Relaxed structures: Ta3Al

In Ta3Al, one Ta atom in 24 was replaced by Zr or Nb. All runs used one cell of 32 atoms, in which the atoms and the lattice relaxed.

Ta3Al (Pm-3n), relaxed in r2SCAN:
{"group": "Pm-3n", "cell": {"a": 5.179}, "sites": [["Al", "2a", 0, 0, 0], ["Ta", "6d", 0, 0.25, 0.5]]}

Ta3Al (Pm-3n), relaxed in HSE06:
{"group": "Pm-3n", "cell": {"a": 5.181}, "sites": [["Al", "2a", 0, 0, 0], ["Ta", "6d", 0, 0.25, 0.5]]}

Zr substituting for Ta in Ta3Al (Pm-3n), 1 in 24, relaxed in r2SCAN:
{"group": "I-4m2", "cell": {"a": 10.396, "c": 10.367}, "sites": [["Al", "8i", 0, 0.2464, 0.8758], ["Al", "8i", 0, 0.2501, 0.3742], ["Ta", "2a", 0, 0, 0], ["Ta", "2b", 0, 0, 0.5], ["Ta", "2c", 0, 0.5, 0.25], ["Ta", "4e", 0, 0, 0.25], ["Ta", "4f", 0, 0.5, 0.0022], ["Ta", "16j", 0.1252, 0.2499, 0.1256], ["Ta", "16j", 0.1257, 0.2455, 0.6218], ["Zr", "2d", 0, 0.5, 0.75]]}

Zr substituting for Ta in Ta3Al (Pm-3n), 1 in 24, relaxed in PBEsol:
{"group": "I-4m2", "cell": {"a": 10.33, "c": 10.314}, "sites": [["Al", "8i", 0, 0.2468, 0.8757], ["Al", "8i", 0, 0.2501, 0.3741], ["Ta", "2a", 0, 0, 0], ["Ta", "2b", 0, 0, 0.5], ["Ta", "2c", 0, 0.5, 0.25], ["Ta", "4e", 0, 0, 0.2499], ["Ta", "4f", 0, 0.5, 0.0022], ["Ta", "16j", 0.1251, 0.2498, 0.1255], ["Ta", "16j", 0.1255, 0.2461, 0.6221], ["Zr", "2d", 0, 0.5, 0.75]]}

Zr substituting for Ta in Ta3Al (Pm-3n), 1 in 24, relaxed in HSE06:
{"group": "I-4m2", "cell": {"a": 10.416, "c": 10.344}, "sites": [["Al", "8i", 0, 0.2459, 0.8758], ["Al", "8i", 0, 0.2507, 0.3741], ["Ta", "2a", 0, 0, 0], ["Ta", "2b", 0, 0, 0.5], ["Ta", "2c", 0, 0.5, 0.25], ["Ta", "4e", 0, 0, 0.2501], ["Ta", "4f", 0, 0.5, 0.0009], ["Ta", "16j", 0.1255, 0.2502, 0.1266], ["Ta", "16j", 0.1264, 0.2437, 0.6196], ["Zr", "2d", 0, 0.5, 0.75]]}

Nb substituting for Ta in Ta3Al (Pm-3n), 1 in 24, relaxed in r2SCAN:
{"group": "I-4m2", "cell": {"a": 10.372, "c": 10.334}, "sites": [["Al", "8i", 0, 0.249, 0.8742], ["Al", "8i", 0, 0.2508, 0.3753], ["Nb", "2d", 0, 0.5, 0.75], ["Ta", "2a", 0, 0, 0], ["Ta", "2b", 0, 0, 0.5], ["Ta", "2c", 0, 0.5, 0.25], ["Ta", "4e", 0, 0, 0.2507], ["Ta", "4f", 0, 0.5, 0.5037], ["Ta", "16j", 0.1246, 0.2505, 0.1248], ["Ta", "16j", 0.1261, 0.2487, 0.6246]]}

Nb substituting for Ta in Ta3Al (Pm-3n), 1 in 24, relaxed in PBEsol:
{"group": "I-4m2", "cell": {"a": 10.309, "c": 10.279}, "sites": [["Al", "8i", 0, 0.2494, 0.8744], ["Al", "8i", 0, 0.2506, 0.3751], ["Nb", "2d", 0, 0.5, 0.75], ["Ta", "2a", 0, 0, 0], ["Ta", "2b", 0, 0, 0.5], ["Ta", "2c", 0, 0.5, 0.25], ["Ta", "4e", 0, 0, 0.2502], ["Ta", "4f", 0, 0.5, 0.5029], ["Ta", "16j", 0.1249, 0.2505, 0.1248], ["Ta", "16j", 0.1257, 0.2488, 0.6246]]}

Nb substituting for Ta in Ta3Al (Pm-3n), 1 in 24, relaxed in HSE06:
{"group": "I-4m2", "cell": {"a": 10.386, "c": 10.317}, "sites": [["Al", "8i", 0, 0.2479, 0.8729], ["Al", "8i", 0, 0.2522, 0.3764], ["Nb", "2d", 0, 0.5, 0.75], ["Ta", "2a", 0, 0, 0], ["Ta", "2b", 0, 0, 0.5], ["Ta", "2c", 0, 0.5, 0.25], ["Ta", "4e", 0, 0, 0.2541], ["Ta", "4f", 0, 0.5, 0.5074], ["Ta", "16j", 0.1231, 0.2506, 0.1248], ["Ta", "16j", 0.1282, 0.2486, 0.6244]]}
